Relaxed structures: W2FeB2

In W2FeB2, one Fe atom in 6 was replaced by Ni or Cu. All runs used one cell of 30 atoms, in which the atoms and the lattice relaxed.

W2FeB2 (P4/mbm), spin-polarized, relaxed in r2SCAN:
{"group": "P4/mbm", "cell": {"a": 5.757, "c": 3.153}, "sites": [["B", "4h", 0.1125, 0.3875, 0.5], ["Fe", "2b", 0, 0, 0.5], ["W", "4g", 0.1788, 0.6788, 0]]}

W2FeB2 (P4/mbm), spin-polarized, relaxed in r2SCAN+rVV10:
{"group": "P4/mbm", "cell": {"a": 5.745, "c": 3.147}, "sites": [["B", "4h", 0.1127, 0.3873, 0.5], ["Fe", "2b", 0, 0, 0.5], ["W", "4g", 0.1788, 0.6788, 0]]}

W2FeB2 (P4/mbm), spin-polarized, relaxed in HSE06 (doubtful):
{"group": "P4/mbm", "cell": {"a": 5.781, "c": 3.142}, "sites": [["B", "4h", 0.1114, 0.3886, 0.5], ["Fe", "2b", 0, 0, 0.5], ["W", "4g", 0.1788, 0.6788, 0]]}

Ni substituting for Fe in W2FeB2 (P4/mbm), 1 in 6, spin-polarized, relaxed in r2SCAN:
{"group": "P4/m", "cell": {"a": 5.75, "c": 9.47}, "sites": [["B", "4j", 0.1104, 0.3862, 0], ["B", "8l", 0.1125, 0.3881, 0.3333], ["Fe", "1c", 0.5, 0.5, 0], ["Fe", "2g", 0, 0, 0.3333], ["Fe", "2h", 0.5, 0.5, 0.3322], ["Ni", "1a", 0, 0, 0], ["W", "4k", 0.1789, 0.6789, 0.5], ["W", "8l", 0.1789, 0.6784, 0.1672]]}

Ni substituting for Fe in W2FeB2 (P4/mbm), 1 in 6, spin-polarized, relaxed in PBEsol:
{"group": "P4/m", "cell": {"a": 5.695, "c": 9.497}, "sites": [["B", "4j", 0.115, 0.3878, 0], ["B", "8l", 0.1144, 0.3855, 0.3334], ["Fe", "1c", 0.5, 0.5, 0], ["Fe", "2g", 0, 0, 0.3355], ["Fe", "2h", 0.5, 0.5, 0.3327], ["Ni", "1a", 0, 0, 0], ["W", "4k", 0.178, 0.6773, 0.5], ["W", "8l", 0.1774, 0.6785, 0.1672]]}

Ni substituting for Fe in W2FeB2 (P4/mbm), 1 in 6, spin-polarized, relaxed in r2SCAN+rVV10:
{"group": "P4/m", "cell": {"a": 5.738, "c": 9.455}, "sites": [["B", "4j", 0.1105, 0.3861, 0], ["B", "8l", 0.1126, 0.388, 0.3333], ["Fe", "1c", 0.5, 0.5, 0], ["Fe", "2g", 0, 0, 0.3333], ["Fe", "2h", 0.5, 0.5, 0.3324], ["Ni", "1a", 0, 0, 0], ["W", "4k", 0.1789, 0.679, 0.5], ["W", "8l", 0.179, 0.6784, 0.1672]]}

Cu substituting for Fe in W2FeB2 (P4/mbm), 1 in 6, spin-polarized, relaxed in r2SCAN:
{"group": "P4/m", "cell": {"a": 5.761, "c": 9.468}, "sites": [["B", "4j", 0.1121, 0.3892, 0], ["B", "8l", 0.1123, 0.3879, 0.3335], ["Cu", "1a", 0, 0, 0], ["Fe", "1c", 0.5, 0.5, 0], ["Fe", "2g", 0, 0, 0.3333], ["Fe", "2h", 0.5, 0.5, 0.3326], ["W", "4k", 0.179, 0.6792, 0.5], ["W", "8l", 0.1798, 0.6768, 0.1679]]}

Cu substituting for Fe in W2FeB2 (P4/mbm), 1 in 6, spin-polarized, relaxed in PBEsol:
{"group": "P4/m", "cell": {"a": 5.707, "c": 9.487}, "sites": [["B", "4j", 0.1171, 0.3915, 0], ["B", "8l", 0.1141, 0.3854, 0.3336], ["Cu", "1a", 0, 0, 0], ["Fe", "1c", 0.5, 0.5, 0], ["Fe", "2g", 0, 0, 0.3351], ["Fe", "2h", 0.5, 0.5, 0.3332], ["W", "4k", 0.1782, 0.6777, 0.5], ["W", "8l", 0.1783, 0.6771, 0.1677]]}

Cu substituting for Fe in W2FeB2 (P4/mbm), 1 in 6, spin-polarized, relaxed in r2SCAN+rVV10:
{"group": "P4/m", "cell": {"a": 5.748, "c": 9.454}, "sites": [["B", "4j", 0.1122, 0.3889, 0], ["B", "8l", 0.1124, 0.3877, 0.3335], ["Cu", "1a", 0, 0, 0], ["Fe", "1c", 0.5, 0.5, 0], ["Fe", "2g", 0, 0, 0.3334], ["Fe", "2h", 0.5, 0.5, 0.3324], ["W", "4k", 0.1792, 0.6793, 0.5], ["W", "8l", 0.1798, 0.677, 0.1679]]}

Cu substituting for Fe in W2FeB2 (P4/mbm), 1 in 6, spin-polarized, relaxed in HSE06:
{"group": "P4/m", "cell": {"a": 5.783, "c": 9.435}, "sites": [["B", "4j", 0.1093, 0.3882, 0], ["B", "8l", 0.111, 0.3888, 0.3333], ["Cu", "1a", 0, 0, 0], ["Fe", "1c", 0.5, 0.5, 0], ["Fe", "2g", 0, 0, 0.3318], ["Fe", "2h", 0.5, 0.5, 0.3325], ["W", "4k", 0.1787, 0.6788, 0.5], ["W", "8l", 0.1802, 0.6756, 0.1679]]}
